Relaxed structures: NaCl

One point defect at a time was put into NaCl: Na vacancy; Cl vacancy. The perfect cell has 54 atoms. Its lattice was held, and the atoms relaxed.

A neutral Na vacancy in NaCl (Fm-3m), 54-atom cell, spin-polarized, relaxed in PBEsol (VASP):
{"group": "Fm-3m", "cell": {"a": 16.783}, "sites": [["Cl", "4b", 0, 0, 0.5], ["Cl", "24e", 0, 0, 0.1726], ["Cl", "32f", 0.1669, 0.1669, 0.1669], ["Cl", "48i", 0, 0.167, 0.333], ["Na", "24e", 0, 0, 0.3347], ["Na", "32f", 0.1665, 0.1665, 0.3335], ["Na", "48h", 0, 0.1645, 0.1645]]}

A neutral Na vacancy in NaCl (Fm-3m), 54-atom cell, spin-polarized, relaxed in PBEsol+D3(BJ) (SIESTA):
{"group": "Fm-3m", "cell": {"a": 16.533}, "sites": [["Cl", "4b", 0, 0, 0.5], ["Cl", "24e", 0, 0, 0.1695], ["Cl", "32f", 0.1669, 0.1669, 0.1669], ["Cl", "48i", 0, 0.167, 0.333], ["Na", "24e", 0, 0, 0.3337], ["Na", "32f", 0.1667, 0.1667, 0.3333], ["Na", "48h", 0, 0.1648, 0.1648]]}

A neutral Cl vacancy in NaCl (Fm-3m), 54-atom cell, spin-polarized, relaxed in PBEsol (VASP):
{"group": "Fm-3m", "cell": {"a": 16.783}, "sites": [["Cl", "24e", 0, 0, 0.1668], ["Cl", "32f", 0.1666, 0.1666, 0.1666], ["Cl", "48i", 0, 0.1667, 0.3333], ["Na", "4a", 0, 0, 0], ["Na", "24e", 0, 0, 0.3335], ["Na", "32f", 0.1667, 0.1667, 0.3333], ["Na", "48h", 0, 0.1666, 0.1666]]}

A neutral Cl vacancy in NaCl (Fm-3m), 54-atom cell, spin-polarized, relaxed in PBEsol+D3(BJ) (SIESTA):
{"group": "Fm-3m", "cell": {"a": 16.533}, "sites": [["Cl", "24e", 0, 0, 0.1675], ["Cl", "32f", 0.1668, 0.1668, 0.1668], ["Cl", "48i", 0, 0.1666, 0.3334], ["Na", "4a", 0, 0, 0], ["Na", "24e", 0, 0, 0.3364], ["Na", "32f", 0.1666, 0.1666, 0.3334], ["Na", "48h", 0, 0.1665, 0.1665]]}
